Relaxed structures: Zr5TaZn4

Films of Zr5TaZn4 with (110) faces were cut to different thicknesses. Each has the bulk's composition, and bare surfaces. The in-plane lattice was held at the bulk's, and all atoms relaxed.

Zr5TaZn4 (P4/mmm), relaxed in PBEsol:
{"group": "P4/mmm", "cell": {"a": 3.344, "c": 16.353}, "sites": [["Ta", "1d", 0.5, 0.5, 0.5], ["Zn", "2h", 0.5, 0.5, 0.0985], ["Zn", "2h", 0.5, 0.5, 0.2966], ["Zr", "1a", 0, 0, 0], ["Zr", "2g", 0, 0, 0.1976], ["Zr", "2g", 0, 0, 0.3967]]}

Zr5TaZn4 (P4/mmm), relaxed in r2SCAN+D3(BJ):
{"group": "P4/mmm", "cell": {"a": 3.311, "c": 16.911}, "sites": [["Ta", "1d", 0.5, 0.5, 0.5], ["Zn", "2h", 0.5, 0.5, 0.0973], ["Zn", "2h", 0.5, 0.5, 0.2934], ["Zr", "1a", 0, 0, 0], ["Zr", "2g", 0, 0, 0.1955], ["Zr", "2g", 0, 0, 0.3928]]}

The (110) surface of Zr5TaZn4 (P4/mmm), 4.7 Å film, relaxed in r2SCAN:
20
Lattice="17.0772 0 0 0 4.7022 0 0 0 15.3612" pbc="T T F"
Zr 0 2.351 6.341
Zr 6.966 2.351 6.313
Zr 10.111 2.351 6.313
Zn 1.506 0 6.543
Zn 15.571 0 6.543
Zr 3.231 2.351 6.605
Zr 13.846 2.351 6.605
Ta 8.539 0 6.707
Zn 5.255 0 6.796
Zn 11.823 0 6.796
Zn 5.255 2.351 8.565
Zn 11.823 2.351 8.565
Ta 8.539 2.351 8.654
Zr 3.231 0 8.756
Zr 13.846 0 8.756
Zn 1.506 2.351 8.819
Zn 15.571 2.351 8.819
Zr 0 0 9.021
Zr 6.966 0 9.049
Zr 10.111 0 9.049

The (110) surface of Zr5TaZn4 (P4/mmm), 4.7 Å film, relaxed in PBEsol (doubtful: this method may have relaxed the cell to another structure than the given one):
20
Lattice="16.3531 0 0 0 4.7291 0 0 0 15.3612" pbc="T T F"
Zn 1.476 0 6.224
Zn 14.877 0 6.224
Zr 6.621 2.365 6.387
Zr 9.732 2.365 6.387
Zr 0 2.365 6.629
Zn 4.991 0 6.678
Ta 8.177 0 6.696
Zn 11.362 0 6.678
Zr 3.032 2.365 6.739
Zr 13.322 2.365 6.739
Zr 3.032 0 8.622
Zr 13.322 0 8.622
Zr 0 0 8.732
Zn 4.991 2.365 8.684
Ta 8.177 2.365 8.665
Zn 11.362 2.365 8.684
Zr 6.621 0 8.974
Zr 9.732 0 8.974
Zn 1.476 2.365 9.138
Zn 14.877 2.365 9.138

The (110) surface of Zr5TaZn4 (P4/mmm), 4.7 Å film, relaxed in r2SCAN+D3(BJ):
20
Lattice="16.9107 0 0 0 4.6831 0 0 0 15.3612" pbc="T T F"
Zr 0 2.342 6.319
Zr 6.877 2.342 6.297
Zr 10.034 2.342 6.297
Zn 1.499 0 6.569
Zn 15.411 0 6.569
Zr 3.226 2.342 6.581
Zr 13.685 2.342 6.581
Ta 8.455 0 6.715
Zn 5.204 0 6.773
Zn 11.706 0 6.773
Zn 5.204 2.342 8.588
Ta 8.455 2.342 8.646
Zn 11.706 2.342 8.588
Zr 3.226 0 8.781
Zr 13.685 0 8.781
Zn 1.499 2.342 8.792
Zn 15.411 2.342 8.792
Zr 0 0 9.042
Zr 6.877 0 9.064
Zr 10.034 0 9.064

The (110) surface of Zr5TaZn4 (P4/mmm), 7.1 Å film, relaxed in r2SCAN:
30
Lattice="17.0772 0 0 0 4.7022 0 0 0 17.7224" pbc="T T F"
Zr 6.941 2.351 6.381
Zr 10.137 2.351 6.381
Zn 1.674 0 6.482
Zn 15.404 0 6.482
Zr 0 2.351 6.502
Zn 5.163 0 6.576
Ta 8.539 0 6.58
Zn 11.914 0 6.576
Zr 3.39 2.351 6.768
Zr 13.687 2.351 6.768
Zr 0 0 8.861
Zr 3.367 0 8.861
Zr 6.83 0 8.861
Zr 10.247 0 8.861
Zr 13.71 0 8.861
Zn 1.583 2.351 8.861
Zn 5.333 2.351 8.861
Ta 8.539 2.351 8.861
Zn 11.744 2.351 8.861
Zn 15.495 2.351 8.861
Zr 3.39 2.351 10.955
Zr 13.687 2.351 10.955
Zn 5.163 0 11.146
Ta 8.539 0 11.142
Zn 11.914 0 11.146
Zn 1.674 0 11.24
Zn 15.404 0 11.24
Zr 0 2.351 11.22
Zr 6.941 2.351 11.341
Zr 10.137 2.351 11.341

The (110) surface of Zr5TaZn4 (P4/mmm), 7.1 Å film, relaxed in PBEsol:
30
Lattice="16.3531 0 0 0 4.7291 0 0 0 17.7224" pbc="T T F"
Zn 1.617 0 6.445
Zn 14.736 0 6.445
Zr 6.62 2.365 6.393
Zr 9.734 2.365 6.393
Zn 4.935 0 6.533
Zn 11.418 0 6.533
Zr 0 2.365 6.506
Ta 8.177 0 6.588
Zr 3.246 2.365 6.783
Zr 13.107 2.365 6.783
Zr 0 0 8.861
Zr 3.22 0 8.861
Zr 6.533 0 8.861
Zr 9.82 0 8.861
Zr 13.133 0 8.861
Zn 1.484 2.365 8.861
Zn 5.125 2.365 8.861
Ta 8.177 2.365 8.861
Zn 11.228 2.365 8.861
Zn 14.869 2.365 8.861
Zr 3.246 2.365 10.94
Zr 13.107 2.365 10.94
Ta 8.177 0 11.135
Zn 4.935 0 11.189
Zn 11.418 0 11.189
Zr 0 2.365 11.216
Zn 1.617 0 11.278
Zn 14.736 0 11.278
Zr 6.62 2.365 11.33
Zr 9.734 2.365 11.33

The (110) surface of Zr5TaZn4 (P4/mmm), 7.1 Å film, relaxed in r2SCAN+D3(BJ):
30
Lattice="16.9107 0 0 0 4.6831 0 0 0 17.7224" pbc="T T F"
Zr 6.86 2.342 6.372
Zr 10.051 2.342 6.372
Zn 1.659 0 6.478
Zn 15.252 0 6.478
Zr 0 2.342 6.484
Zn 5.108 0 6.571
Ta 8.455 0 6.582
Zn 11.802 0 6.571
Zr 3.354 2.342 6.755
Zr 13.556 2.342 6.755
Zr 0 0 8.861
Zr 3.332 0 8.861
Zr 6.757 0 8.861
Zr 10.154 0 8.861
Zr 13.579 0 8.861
Zn 1.559 2.342 8.861
Zn 5.276 2.342 8.861
Ta 8.455 2.342 8.861
Zn 11.634 2.342 8.861
Zn 15.352 2.342 8.861
Zr 3.354 2.342 10.967
Zr 13.556 2.342 10.967
Ta 8.455 0 11.14
Zn 1.659 0 11.244
Zn 5.108 0 11.152
Zn 11.802 0 11.152
Zn 15.252 0 11.244
Zr 0 2.342 11.239
Zr 6.86 2.342 11.351
Zr 10.051 2.342 11.351

The (110) surface of Zr5TaZn4 (P4/mmm), 9.4 Å film, relaxed in r2SCAN:
40
Lattice="17.0772 0 0 0 4.7022 0 0 0 20.0836" pbc="T T F"
Zr 6.902 2.351 6.345
Zr 10.175 2.351 6.345
Zr 0 2.351 6.385
Zn 1.675 0 6.456
Zn 15.402 0 6.456
Zn 5.069 0 6.645
Zn 12.009 0 6.645
Ta 8.539 0 6.744
Zr 3.224 2.351 6.732
Zr 13.854 2.351 6.732
Zr 0 0 8.746
Zn 5.173 2.351 8.698
Ta 8.539 2.351 8.727
Zn 11.904 2.351 8.698
Zr 6.735 0 8.931
Zr 10.342 0 8.931
Zn 1.525 2.351 8.916
Zn 15.552 2.351 8.916
Zr 3.352 0 8.976
Zr 13.725 0 8.976
Zr 3.352 2.351 11.108
Zr 13.725 2.351 11.108
Zn 1.525 0 11.168
Zn 15.552 0 11.168
Zr 6.735 2.351 11.153
Zr 10.342 2.351 11.153
Zr 0 2.351 11.338
Zn 5.173 0 11.386
Ta 8.539 0 11.357
Zn 11.904 0 11.386
Ta 8.539 2.351 13.34
Zr 3.224 0 13.351
Zr 13.854 0 13.351
Zn 5.069 2.351 13.438
Zn 12.009 2.351 13.438
Zn 1.675 2.351 13.627
Zn 15.402 2.351 13.627
Zr 0 0 13.699
Zr 6.902 0 13.738
Zr 10.175 0 13.738

The (110) surface of Zr5TaZn4 (P4/mmm), 9.4 Å film, relaxed in PBEsol:
40
Lattice="16.3531 0 0 0 4.7291 0 0 0 20.0836" pbc="T T F"
Zn 1.691 0 6.357
Zn 14.662 0 6.357
Zr 0 2.365 6.414
Zr 6.59 2.365 6.372
Zr 9.763 2.365 6.372
Zn 4.835 0 6.594
Ta 8.177 0 6.639
Zn 11.518 0 6.594
Zr 3.088 2.365 6.824
Zr 13.265 2.365 6.824
Zr 0 0 8.635
Zn 5.018 2.365 8.777
Ta 8.177 2.365 8.757
Zn 11.335 2.365 8.777
Zr 6.504 0 8.874
Zr 9.85 0 8.874
Zr 3.223 0 8.981
Zr 13.13 0 8.981
Zn 1.405 2.365 8.987
Zn 14.948 2.365 8.987
Zn 1.405 0 11.097
Zn 14.948 0 11.097
Zr 3.223 2.365 11.102
Zr 13.13 2.365 11.102
Zr 6.504 2.365 11.21
Zr 9.85 2.365 11.21
Zn 5.018 0 11.306
Ta 8.177 0 11.327
Zn 11.335 0 11.306
Zr 0 2.365 11.449
Zr 3.088 0 13.259
Zr 13.265 0 13.259
Ta 8.177 2.365 13.444
Zn 4.835 2.365 13.49
Zn 11.518 2.365 13.49
Zr 0 0 13.67
Zr 6.59 0 13.712
Zr 9.763 0 13.712
Zn 1.691 2.365 13.726
Zn 14.662 2.365 13.726

The (110) surface of Zr5TaZn4 (P4/mmm), 9.4 Å film, relaxed in r2SCAN+D3(BJ):
40
Lattice="16.9107 0 0 0 4.6831 0 0 0 20.0836" pbc="T T F"
Zr 6.817 2.342 6.337
Zr 10.094 2.342 6.337
Zr 0 2.342 6.392
Zn 1.664 0 6.48
Zn 15.247 0 6.48
Zn 5.024 0 6.641
Zn 11.887 0 6.641
Ta 8.455 0 6.731
Zr 3.217 2.342 6.709
Zr 13.694 2.342 6.709
Zn 5.128 2.342 8.709
Ta 8.455 2.342 8.722
Zn 11.783 2.342 8.709
Zr 0 0 8.771
Zr 6.672 0 8.929
Zr 10.239 0 8.929
Zn 1.529 2.342 8.902
Zn 15.382 2.342 8.902
Zr 3.327 0 8.976
Zr 13.584 0 8.976
Zr 3.327 2.342 11.108
Zr 13.584 2.342 11.108
Zn 1.529 0 11.182
Zn 15.382 0 11.182
Zr 6.672 2.342 11.155
Zr 10.239 2.342 11.155
Zr 0 2.342 11.313
Zn 5.128 0 11.375
Ta 8.455 0 11.362
Zn 11.783 0 11.375
Zr 3.217 0 13.374
Zr 13.694 0 13.374
Zn 5.024 2.342 13.443
Ta 8.455 2.342 13.353
Zn 11.887 2.342 13.443
Zn 1.664 2.342 13.604
Zn 15.247 2.342 13.604
Zr 0 0 13.691
Zr 6.817 0 13.746
Zr 10.094 0 13.746
